Relaxed structures: CaCO3

In CaCO3, one O atom in 24 was replaced by P or S. All runs used one cell of 40 atoms, in which the atoms and the lattice relaxed.

CaCO3 (R-3c), relaxed in SG4 (VASP):
{"group": "R-3c", "cell": {"a": 5.009, "c": 16.969}, "sites": [["C", "6a", 0, 0, 0.25], ["Ca", "6b", 0, 0, 0], ["O", "18e", 0, 0.258, 0.25]]}

CaCO3 (R-3c), relaxed in B3LYP (our DFT code):
{"group": "R-3c", "cell": {"a": 5.033, "c": 17.256}, "sites": [["C", "6a", 0, 0, 0.25], ["Ca", "6b", 0, 0, 0], ["O", "18e", 0, 0.2553, 0.25]]}

P substituting for O in CaCO3 (R-3c), 1 in 24, spin-polarized, relaxed in HSE06 (our DFT code):
40
Lattice="-6.6678 5.1389 0.0952 -6.5129 -4.9452 -0.0201 -2.4944 0.1242 7.7869" pbc="T T T"
C -4.952 1.341 0.057
O -4.948 2.627 0.058
O -4.599 -2.25 0.202
C -4.733 -3.517 0.28
O -7.725 -0.517 0.992
O -4.469 0.708 1.06
O -7.864 4.49 1.119
O -11.037 0.981 1.418
Ca -5.557 -1.162 2.017
Ca -12.135 -1.047 1.97
Ca -2.324 1.292 1.982
Ca -8.841 1.455 2.008
O -6.728 1.971 2.825
O -6.739 -3.046 2.905
O -3.38 -1.81 2.909
O -10.004 -1.715 2.975
C -6.27 1.318 3.818
C -2.874 -1.172 3.892
C -9.461 -1.067 3.941
O -6.304 0.047 3.856
O -2.993 0.106 3.947
O -12.71 0.199 3.934
O -9.43 0.214 3.935
C -12.784 1.481 3.943
O -5.567 -2.977 4.786
O -5.763 1.959 4.804
O -8.953 -1.707 4.934
O -8.919 3.323 4.909
Ca -3.804 1.446 5.764
Ca -6.723 3.731 5.783
Ca -6.808 -1.122 5.86
Ca -10.107 1.482 5.865
P -7.919 -4.266 6.722
O -4.721 -0.461 6.833
O -11.206 -0.404 6.78
O -7.921 0.831 6.833
O -10.767 -2.316 7.796
C -4.157 -1.124 7.778
C -10.726 -1.032 7.793
O -10.73 2.737 7.788

P substituting for O in CaCO3 (R-3c), 1 in 24, spin-polarized, relaxed in PBEsol (our DFT code):
40
Lattice="-6.5813 5.128 0.0578 -6.4235 -4.9275 -0.0565 -2.4179 0.1257 7.7255" pbc="T T T"
C -4.888 1.337 0.031
O -4.875 2.633 0.046
C -4.668 -3.507 0.248
O -4.519 -2.227 0.172
O -7.609 -0.501 0.957
O -4.402 0.688 1.034
O -7.744 4.488 1.08
O -10.891 0.981 1.368
Ca -11.964 -1.033 1.892
Ca -8.713 1.461 1.93
Ca -5.48 -1.171 1.975
Ca -2.29 1.285 1.952
O -6.623 1.969 2.745
O -6.651 -3.036 2.849
O -3.321 -1.807 2.866
O -9.856 -1.722 2.895
C -6.172 1.311 3.749
O -6.215 0.031 3.793
O -9.289 0.234 3.844
C -2.811 -1.164 3.857
C -9.312 -1.055 3.861
O -2.93 0.124 3.913
O -12.522 0.19 3.853
C -12.6 1.481 3.856
O -5.464 -2.955 4.739
O -5.661 1.956 4.742
O -8.765 3.316 4.844
O -8.797 -1.687 4.87
Ca -3.718 1.458 5.7
Ca -6.605 3.713 5.722
Ca -6.68 -1.116 5.788
Ca -9.941 1.48 5.764
P -7.776 -4.252 6.634
O -11.032 -0.387 6.675
O -7.786 0.836 6.731
O -4.616 -0.439 6.754
O -10.567 -2.315 7.688
C -4.048 -1.113 7.701
C -10.537 -1.02 7.69
O -10.533 2.728 7.667

P substituting for O in CaCO3 (R-3c), 1 in 24, spin-polarized, relaxed in r2SCAN (our DFT code):
40
Lattice="-6.6112 5.1286 0.0728 -6.4627 -4.9413 -0.0459 -2.4458 0.1261 7.758" pbc="T T T"
C -4.917 1.335 0.042
O -4.904 2.627 0.059
O -4.531 -2.233 0.19
C -4.689 -3.507 0.272
O -7.656 -0.515 0.966
O -4.44 0.686 1.044
O -7.799 4.463 1.109
O -10.954 0.984 1.407
Ca -12.032 -1.045 1.929
Ca -5.516 -1.182 2
Ca -2.313 1.278 1.96
Ca -8.757 1.462 1.951
O -6.658 1.963 2.773
O -6.701 -3.059 2.869
O -3.344 -1.81 2.885
O -9.914 -1.734 2.932
O -6.256 0.032 3.82
C -6.21 1.309 3.775
C -2.836 -1.169 3.872
C -9.365 -1.066 3.891
O -2.961 0.114 3.931
O -12.587 0.186 3.898
O -9.339 0.219 3.869
C -12.67 1.474 3.888
O -5.498 -2.952 4.739
O -5.701 1.952 4.766
O -8.852 -1.694 4.897
O -8.817 3.314 4.868
Ca -3.745 1.459 5.725
Ca -6.724 -1.117 5.825
Ca -10.003 1.47 5.794
Ca -6.652 3.711 5.758
P -7.825 -4.251 6.69
O -11.099 -0.401 6.719
O -4.652 -0.437 6.8
O -7.836 0.839 6.774
O -10.647 -2.322 7.734
C -4.091 -1.121 7.739
C -10.611 -1.032 7.735
O -10.604 2.726 7.703

P substituting for O in CaCO3 (R-3c), 1 in 24, spin-polarized, relaxed in B3LYP (our DFT code):
40
Lattice="-6.7111 5.1694 0.0977 -6.5576 -4.9777 -0.0154 -2.515 0.1221 7.8384" pbc="T T T"
C -1.678 -1.257 -0.004
C -4.984 1.352 0.06
O -4.649 -2.273 0.203
C -4.771 -3.548 0.274
O -7.779 -0.524 0.999
O -4.499 0.719 1.068
O -7.92 4.517 1.127
O -11.104 0.978 1.414
Ca -5.593 -1.166 2.029
Ca -12.214 -1.058 1.995
Ca -2.338 1.303 2
Ca -8.903 1.457 2.03
O -6.777 -3.067 2.928
O -3.404 -1.823 2.93
O -6.774 1.981 2.854
O -10.069 -1.727 3.004
C -6.312 1.326 3.848
C -2.897 -1.183 3.916
O -6.343 0.05 3.885
C -9.525 -1.078 3.975
O -3.017 0.1 3.972
O -12.794 0.2 3.962
O -9.494 0.207 3.97
C -12.865 1.488 3.972
O -5.606 -3.002 4.818
O -5.803 1.969 4.838
O -8.983 3.34 4.938
O -9.017 -1.722 4.97
Ca -3.834 1.449 5.808
Ca -6.767 3.756 5.819
Ca -6.856 -1.126 5.904
Ca -10.175 1.489 5.912
P -7.979 -4.3 6.767
O -11.277 -0.414 6.829
O -4.759 -0.47 6.884
O -7.976 0.835 6.886
C -10.803 -1.044 7.849
O -10.811 2.752 7.849
O -10.85 -2.332 7.854
O -7.495 2.764 7.897

S substituting for O in CaCO3 (R-3c), 1 in 24, relaxed in HSE06 (our DFT code):
40
Lattice="-6.6413 5.1501 0.0743 -6.4736 -4.9391 -0.0228 -2.4683 0.1138 7.7587" pbc="T T T"
O -8.174 -2.41 0.014
C -8.173 -1.125 0.026
O -4.677 -2.257 0.219
C -4.708 -3.518 0.269
O -1.226 -0.638 1.023
O -7.666 -0.486 1.011
O -4.422 0.689 1.03
O -10.901 0.974 1.324
Ca -5.608 3.918 1.873
Ca -5.526 -1.122 2.043
Ca -2.314 1.311 1.979
Ca -8.756 1.475 2.019
O -6.647 2 2.835
O -6.668 -3.043 2.874
O -3.355 -1.812 2.897
O -9.965 -1.677 2.882
C -6.209 1.352 3.842
C -2.85 -1.174 3.879
C -9.442 -1.052 3.872
O -6.266 0.079 3.886
O -2.97 0.104 3.938
O -12.636 0.201 3.87
O -9.413 0.227 3.9
C -12.692 1.482 3.887
O -5.702 1.992 4.826
O -12.136 2.152 4.827
O -8.942 -1.716 4.852
O -8.866 3.334 4.875
Ca -6.806 -1.208 5.818
Ca -3.74 1.427 5.771
Ca -10.034 1.482 5.841
Ca -6.695 3.779 5.764
S -7.857 -4.264 6.705
O -4.708 -0.484 6.796
O -11.157 -0.379 6.793
O -7.887 0.753 6.797
C -4.152 -1.133 7.751
C -7.394 1.411 7.781
O -10.694 2.737 7.756
O -7.402 2.695 7.757

S substituting for O in CaCO3 (R-3c), 1 in 24, relaxed in PBEsol (our DFT code):
40
Lattice="-6.5594 5.1439 0.0362 -6.3846 -4.9206 -0.0583 -2.3929 0.1151 7.6968" pbc="T T T"
O -8.055 -2.404 -0.027
C -8.061 -1.109 -0.011
C -4.64 -3.504 0.244
O -4.601 -2.232 0.191
O -1.204 -0.625 1.023
O -7.55 -0.465 0.98
O -4.349 0.682 1.004
O -10.755 0.979 1.274
Ca -5.533 3.916 1.815
Ca -5.442 -1.115 2.004
Ca -2.278 1.313 1.959
Ca -8.629 1.484 1.957
O -6.57 -3.024 2.814
O -9.828 -1.668 2.788
O -6.539 2.004 2.758
O -3.298 -1.81 2.852
C -2.788 -1.167 3.842
C -9.303 -1.041 3.789
O -6.18 0.07 3.83
O -12.447 0.198 3.773
O -9.277 0.248 3.823
C -6.11 1.352 3.779
C -12.503 1.488 3.792
O -2.915 0.12 3.906
O -11.94 2.163 4.739
O -8.797 -1.713 4.773
O -5.6 1.996 4.77
O -8.712 3.332 4.804
Ca -6.688 -1.213 5.741
Ca -3.665 1.429 5.72
Ca -9.864 1.489 5.75
Ca -6.571 3.777 5.691
S -7.716 -4.249 6.615
O -4.618 -0.472 6.718
O -10.98 -0.357 6.689
O -7.755 0.74 6.697
O -10.51 2.73 7.646
C -4.056 -1.124 7.681
C -7.255 1.406 7.686
O -7.268 2.7 7.66

S substituting for O in CaCO3 (R-3c), 1 in 24, relaxed in r2SCAN (our DFT code):
40
Lattice="-6.5892 5.1516 0.0465 -6.4172 -4.9328 -0.0501 -2.4154 0.1156 7.7245" pbc="T T T"
O -8.094 -2.405 -0.016
C -1.678 -1.248 -0.013
C -8.1 -1.114 0
O -4.615 -2.237 0.209
C -4.657 -3.503 0.265
O -1.225 -0.641 1.029
O -7.591 -0.472 0.989
O -4.376 0.684 1.007
O -10.807 0.989 1.302
Ca -5.561 3.924 1.827
Ca -5.473 -1.117 2.025
Ca -2.296 1.314 1.967
Ca -8.667 1.487 1.978
O -6.607 -3.039 2.83
O -9.88 -1.67 2.812
O -6.565 2.004 2.783
O -3.317 -1.812 2.869
C -9.355 -1.047 3.81
O -12.509 0.201 3.802
O -9.326 0.238 3.845
C -6.143 1.355 3.803
C -12.566 1.488 3.815
C -2.809 -1.172 3.855
O -6.219 0.078 3.855
O -2.941 0.111 3.921
O -8.851 -1.719 4.79
O -5.634 1.997 4.791
O -12 2.166 4.752
O -8.759 3.337 4.821
Ca -3.69 1.429 5.744
Ca -6.611 3.785 5.718
Ca -6.729 -1.221 5.769
Ca -9.918 1.487 5.778
S -7.755 -4.249 6.663
O -11.041 -0.363 6.731
O -7.799 0.739 6.733
O -4.649 -0.477 6.753
C -7.303 1.404 7.719
O -10.575 2.734 7.68
O -7.317 2.694 7.691

S substituting for O in CaCO3 (R-3c), 1 in 24, relaxed in SG4 (VASP):
40
Lattice="-6.587 5.1576 0.0414 -6.4142 -4.9374 -0.0524 -2.4101 0.1139 7.7267" pbc="T T T"
O -8.093 -2.413 -0.021
C -8.097 -1.116 -0.006
C -4.668 -3.524 0.237
O -4.633 -2.248 0.189
O -1.204 -0.624 1.022
O -7.586 -0.471 0.988
O -4.369 0.684 1.01
O -10.803 0.973 1.274
Ca -5.556 3.926 1.831
Ca -5.467 -1.123 2.012
Ca -2.287 1.316 1.966
Ca -8.673 1.484 1.97
O -6.601 -3.034 2.834
O -9.872 -1.678 2.814
O -6.575 2.008 2.779
O -3.314 -1.815 2.868
C -9.346 -1.047 3.814
O -6.204 0.07 3.847
O -12.51 0.196 3.8
O -9.321 0.244 3.845
C -6.14 1.354 3.798
C -12.565 1.488 3.82
C -2.803 -1.171 3.86
O -2.926 0.119 3.921
O -8.838 -1.718 4.801
O -5.628 1.999 4.792
O -12.003 2.162 4.771
O -8.758 3.34 4.831
Ca -3.684 1.433 5.743
Ca -6.606 3.785 5.719
Ca -6.721 -1.215 5.769
Ca -9.915 1.49 5.78
S -7.757 -4.266 6.645
O -4.638 -0.477 6.745
O -11.034 -0.364 6.722
O -7.792 0.747 6.729
C -4.076 -1.128 7.711
C -7.293 1.41 7.721
O -10.561 2.737 7.685
O -7.304 2.707 7.699

S substituting for O in CaCO3 (R-3c), 1 in 24, relaxed in B3LYP (our DFT code):
40
Lattice="-6.681 5.1796 0.0756 -6.516 -4.9721 -0.0207 -2.4855 0.1125 7.8096" pbc="T T T"
O -8.233 -2.427 0.015
C -8.226 -1.138 0.025
O -4.716 -2.281 0.219
C -4.742 -3.546 0.266
O -1.231 -0.643 1.025
O -7.718 -0.496 1.013
O -4.452 0.695 1.039
O -10.968 0.974 1.323
Ca -5.636 3.938 1.899
Ca -2.326 1.317 1.991
Ca -8.814 1.477 2.032
Ca -5.561 -1.133 2.052
O -6.708 -3.066 2.897
O -3.377 -1.824 2.918
O -10.023 -1.691 2.912
O -6.693 2.008 2.86
C -2.87 -1.184 3.903
C -9.498 -1.062 3.905
O -6.3 0.08 3.91
O -12.715 0.2 3.9
O -9.469 0.222 3.928
C -6.248 1.358 3.867
C -12.771 1.486 3.917
O -2.988 0.099 3.961
O -8.998 -1.726 4.889
O -5.739 2 4.856
O -12.217 2.158 4.862
O -8.926 3.351 4.905
Ca -3.764 1.434 5.807
Ca -6.738 3.798 5.803
Ca -6.847 -1.206 5.862
Ca -10.1 1.488 5.882
S -7.911 -4.296 6.748
O -4.738 -0.49 6.845
O -11.224 -0.391 6.836
O -7.937 0.762 6.848
C -4.179 -1.142 7.804
C -7.441 1.42 7.837
O -7.446 2.708 7.814
O -10.764 2.753 7.81
